Relaxed structures: BaPbTa2O6

In BaPbTa2O6, one O atom in 18 (6-fold site) was replaced by N or S. All runs used one cell of 30 atoms, in which the atoms and the lattice relaxed.

BaPbTa2O6 (Cmmm), relaxed in r2SCAN (VASP):
{"group": "Cmmm", "cell": {"a": 5.76, "b": 5.769, "c": 8.159}, "sites": [["Ba", "2c", 0, 0.5, 0.5], ["O", "2a", 0, 0, 0], ["O", "2d", 0, 0, 0.5], ["O", "8m", 0.25, 0.25, 0.2498], ["Pb", "2b", 0, 0.5, 0], ["Ta", "4k", 0, 0, 0.2489]]}

BaPbTa2O6 (Cmmm), relaxed in PBEsol (VASP):
{"group": "Cmmm", "cell": {"a": 5.733, "b": 5.739, "c": 8.124}, "sites": [["Ba", "2c", 0, 0.5, 0.5], ["O", "2a", 0, 0, 0], ["O", "2d", 0, 0, 0.5], ["O", "8m", 0.25, 0.25, 0.251], ["Pb", "2b", 0, 0.5, 0], ["Ta", "4k", 0, 0, 0.2494]]}

BaPbTa2O6 (Cmmm), relaxed in vdW-DF2 (VASP):
{"group": "Cmmm", "cell": {"a": 5.901, "b": 5.906, "c": 8.372}, "sites": [["Ba", "2c", 0, 0.5, 0.5], ["O", "2a", 0, 0, 0], ["O", "2d", 0, 0, 0.5], ["O", "8m", 0.25, 0.25, 0.252], ["Pb", "2b", 0, 0.5, 0], ["Ta", "4k", 0, 0, 0.249]]}

N substituting for O (6-fold site) in BaPbTa2O6 (Cmmm), 1 in 18, relaxed in r2SCAN (VASP):
{"group": "Cmmm", "cell": {"a": 5.762, "b": 17.277, "c": 8.181}, "sites": [["Ba", "2c", 0, 0.5, 0.5], ["Ba", "4j", 0, 0.1665, 0.5], ["N", "2d", 0, 0, 0.5], ["O", "2a", 0, 0, 0], ["O", "4i", 0, 0.3321, 0], ["O", "4j", 0, 0.3344, 0.5], ["O", "8m", 0.25, 0.25, 0.2523], ["O", "16r", 0.2496, 0.416, 0.2441], ["Pb", "2b", 0, 0.5, 0], ["Pb", "4i", 0, 0.1545, 0], ["Ta", "4k", 0, 0, 0.2584], ["Ta", "8n", 0, 0.3319, 0.2472]]}

N substituting for O (6-fold site) in BaPbTa2O6 (Cmmm), 1 in 18, relaxed in PBEsol (VASP):
{"group": "Cmmm", "cell": {"a": 5.731, "b": 17.197, "c": 8.147}, "sites": [["Ba", "2c", 0, 0.5, 0.5], ["Ba", "4j", 0, 0.1661, 0.5], ["N", "2d", 0, 0, 0.5], ["O", "2a", 0, 0, 0], ["O", "4i", 0, 0.3319, 0], ["O", "4j", 0, 0.3345, 0.5], ["O", "8m", 0.25, 0.25, 0.2533], ["O", "16r", 0.2495, 0.4161, 0.2451], ["Pb", "2b", 0, 0.5, 0], ["Pb", "4i", 0, 0.1552, 0], ["Ta", "4k", 0, 0, 0.2578], ["Ta", "8n", 0, 0.3321, 0.2479]]}

N substituting for O (6-fold site) in BaPbTa2O6 (Cmmm), 1 in 18, relaxed in vdW-DF2 (VASP):
{"group": "Cmmm", "cell": {"a": 5.901, "b": 17.696, "c": 8.385}, "sites": [["Ba", "2c", 0, 0.5, 0.5], ["Ba", "4j", 0, 0.1669, 0.5], ["N", "2d", 0, 0, 0.5], ["O", "2a", 0, 0, 0], ["O", "4i", 0, 0.3325, 0], ["O", "4j", 0, 0.334, 0.5], ["O", "8m", 0.25, 0.25, 0.2531], ["O", "16r", 0.2496, 0.416, 0.247], ["Pb", "2b", 0, 0.5, 0], ["Pb", "4i", 0, 0.1552, 0], ["Ta", "4k", 0, 0, 0.2599], ["Ta", "8n", 0, 0.332, 0.2473]]}

S substituting for O (6-fold site) in BaPbTa2O6 (Cmmm), 1 in 18, relaxed in r2SCAN (VASP):
{"group": "Cmmm", "cell": {"a": 5.781, "b": 17.256, "c": 8.446}, "sites": [["Ba", "2c", 0, 0.5, 0.5], ["Ba", "4j", 0, 0.1725, 0.5], ["O", "2a", 0, 0, 0], ["O", "4i", 0, 0.3212, 0], ["O", "4j", 0, 0.3382, 0.5], ["O", "8m", 0.25, 0.25, 0.2574], ["O", "16r", 0.2463, 0.4153, 0.2316], ["Pb", "2b", 0, 0.5, 0], ["Pb", "4i", 0, 0.1709, 0], ["S", "2d", 0, 0, 0.5], ["Ta", "4k", 0, 0, 0.2312], ["Ta", "8n", 0, 0.3338, 0.2472]]}

S substituting for O (6-fold site) in BaPbTa2O6 (Cmmm), 1 in 18, relaxed in PBEsol (VASP):
{"group": "Cmmm", "cell": {"a": 5.754, "b": 17.161, "c": 8.407}, "sites": [["Ba", "2c", 0, 0.5, 0.5], ["Ba", "4j", 0, 0.1724, 0.5], ["O", "2a", 0, 0, 0], ["O", "4i", 0, 0.3219, 0], ["O", "4j", 0, 0.3382, 0.5], ["O", "8m", 0.25, 0.25, 0.2585], ["O", "16r", 0.2468, 0.4156, 0.2331], ["Pb", "2b", 0, 0.5, 0], ["Pb", "4i", 0, 0.1717, 0], ["S", "2d", 0, 0, 0.5], ["Ta", "4k", 0, 0, 0.2305], ["Ta", "8n", 0, 0.3338, 0.2483]]}

S substituting for O (6-fold site) in BaPbTa2O6 (Cmmm), 1 in 18, relaxed in vdW-DF2 (VASP):
{"group": "Cmmm", "cell": {"a": 5.922, "b": 17.662, "c": 8.681}, "sites": [["Ba", "2c", 0, 0.5, 0.5], ["Ba", "4j", 0, 0.173, 0.5], ["O", "2a", 0, 0, 0], ["O", "4i", 0, 0.3223, 0], ["O", "4j", 0, 0.3386, 0.5], ["O", "8m", 0.25, 0.25, 0.2594], ["O", "16r", 0.2465, 0.4156, 0.2335], ["Pb", "2b", 0, 0.5, 0], ["Pb", "4i", 0, 0.1722, 0], ["S", "2d", 0, 0, 0.5], ["Ta", "4k", 0, 0, 0.2291], ["Ta", "8n", 0, 0.334, 0.2475]]}
